Tetragonal AuNiSn4 from first principles

AuNiSn4 was modelled from AuAgSn4 (I-4m2) by replacing Ag by Ni.

Method
VASP relaxed the cell in r2SCAN, with PBE PAW potentials (Ni, Sn_d, Au), a 450 eV cutoff, Gaussian smearing of 0.1 eV. A copy was also relaxed with PBEsol (VASP), the machine-learned potential SevenNet-l3i5 and BEEF-vdW (VASP).

Computing times, on virtual CPUs of a shared Intel Xeon server
Method | k-points | One run
r2SCAN (VASP) | 10×10×10 | not given
r2SCAN (GPAW) | 10×10×10 | 5.2 min on 8 CPUs
PBEsol (VASP) | 10×10×10 | not given
BEEF-vdW (VASP) | 10×10×10 | not given
SevenNet-l3i5 | n/a | under 1 s on 1 CPU
PBEsol+DMFT (w2dynamics) | 8×8×8 | not given
One run is the wall time to compute the 6-atom cell from scratch, at fixed geometry with those k-points, plus any analysis of its bands, orbitals and charges, which differs between methods. DMFT's k-points and times are for primitive cells, which can have fewer atoms, and one run covers its bands and all the iterations of its loop.

A machine-learned potential finds that this structure, once disturbed, distorts and gains at least 130 meV per atom. The properties listed below are for a state with no moment on Ni. BEEF-vdW is a GGA with nonlocal correlation for dispersion forces, fitted with surface chemistry in mind. The density of states is a broadened average over interpolated bands, and can be 20% or more from the value at the Fermi level itself.

Structure
The crystal is tetragonal (I-4m2). Its primitive cell in fractional coordinates:
a, b, c = 5.907, 5.907, 5.907 Å; α, β, γ = 124.15°, 124.15°, 82.95°
Ni 0 0 0
Sn 0.2916 0.2916 0
Sn 0.7084 0.7084 0
Sn 0.5598 0.0598 0.5
Sn 0.9402 0.4402 0.5
Au 0.25 0.75 0.5

Stability
At 0 K, SevenNet-l3i5 finds it unstable, with imaginary vibration at the zone centre (down to 49i cm⁻¹). In r2SCAN it is unstable against its elements.

Properties
Property | Method and value
Formation energy (eV/atom) | r2SCAN gives 0.105, PBEsol gives −0.020, SevenNet-l3i5 gives −0.013, BEEF-vdW gives 0.044
Volume per atom (Å³) | r2SCAN gives 22.58, PBEsol gives 21.98, SevenNet-l3i5 gives 23.48, BEEF-vdW gives 24.02
Density of states at E_F (states/eV per atom) | r2SCAN gives 0.47, PBEsol gives 0.49, BEEF-vdW gives 0.52

It has no band gap in r2SCAN, and the states at the Fermi level are mainly Sn p and Ni d. Dynamical mean-field theory (PBEsol+DMFT in w2dynamics; U = 8.5 eV and J = 0.93 eV on Ni d) describes the paramagnet at 600 K. Such results depend on U and J. The paramagnet is a Fermi liquid. It has a mass enhancement of 1.1 and no large unscreened d moment.